Relaxed structures: Sc2In2Al3N7

In Sc2In2Al3N7, every In atom was replaced by Ga or Y. Each began in the structure of Sc2In2Al3N7, and the atoms and the lattice relaxed within its symmetry.

Sc2Y2Al3N7 (Cm), held on the lattice of Sc2In2Al3N7, relaxed in PBEsol (VASP):
{"group": "Cm", "cell": {"a": 9.669, "b": 4.43, "c": 6.928, "beta": 99.09}, "sites": [["Al", "2a", 0.1411, 0, 0.4322], ["Al", "2a", 0.2877, 0, 0.8511], ["Al", "2a", 0.4327, 0, 0.2711], ["N", "2a", 0.0871, 0, 0.7051], ["N", "2a", 0.1228, 0.5, 0.4154], ["N", "2a", 0.233, 0, 0.1676], ["N", "2a", 0.2748, 0.5, 0.8655], ["N", "2a", 0.3431, 0, 0.5832], ["N", "2a", 0.4397, 0.5, 0.2902], ["N", "2a", 0.4855, 0, 0.9981], ["Sc", "2a", 0.0677, 0.5, 0.7071], ["Sc", "2a", 0.2227, 0.5, 0.1461], ["Y", "2a", 0.0107, 0, 0.0016], ["Y", "2a", 0.3514, 0.5, 0.5657]]}
